Crystal record: TbPtAs (F-43m)

This crystal was modelled from TbPtSb (F-43m) by replacing Sb by As.

Structure relaxed by PBEsol in the program VASP. Also run on that structure: the hybrid HSE06 (VASP) and PBEsol+U+SOC (VASP; U = 6 eV on Tb f).

Computing times, on virtual CPUs of a shared Intel Xeon server
Method | k-points | One run
PBEsol (VASP) | 9×9×9 | 2.2 min on 2 CPUs
PBEsol+U+SOC (VASP) | 9×9×9 | 16 min on 8 CPUs
r2SCAN (VASP) | 9×9×9 | 9 min on 8 CPUs
HSE06 (VASP) | 8×8×8 | 13 min on 16 CPUs
One run is the wall time to compute the 3-atom cell from scratch, at fixed geometry with those k-points, plus any analysis of its bands, orbitals and charges, which differs between methods. HSE06 (VASP) takes its exact exchange from every second k-point along each axis.

PBEsol: Without U the 4f levels lie too near the Fermi level. HSE06: An open 4f shell can settle in one of several states. PBEsol+U+SOC: An open 4f shell can settle in one of several states; the spins' axis needn't be the easy one; the orbital moments and any gap depend on which of an open shell's states the run finds, which needn't be the lowest. HSE06 tends to make a metal's bands too wide and its moments too large, so a GGA is often nearer to measurement. The density of states is a broadened average over interpolated bands, and can be 20% or more from the value at the Fermi level itself. The spins were started parallel, and another order may lie lower.

The crystal is cubic (F-43m). Its primitive cell in POSCAR format:
TbPtAs
1.0
0 3.1717 3.1717
3.1717 0 3.1717
3.1717 3.1717 0
As Tb Pt
1 1 1
Direct
0.5 0.5 0.5
0 0 0
0.75 0.75 0.75

Property | Method and value
Formation energy (eV/atom) | PBEsol gives −1.082
Spin moment per atom (μB) | PBEsol gives 2.00, HSE06 gives 2.00, PBEsol+U+SOC gives 1.98
Volume per atom (Å³) | PBEsol gives 21.27
Density of states at E_F (states/eV per atom) | PBEsol gives 2.57, HSE06 gives 0.01, PBEsol+U+SOC gives 0.02

It has no band gap in PBEsol, and the states at the Fermi level are mainly Tb f. It has none in HSE06 either. All-electron LDA (VWN) in the program FLEUR disagrees on the density of states at E_F, giving 3.43 states/eV per atom. BEEF-vdW in the program VASP disagrees on the volume per atom, giving 22.90 Å³.

At 0 K, PBEsol finds no imaginary vibration at the zone centre.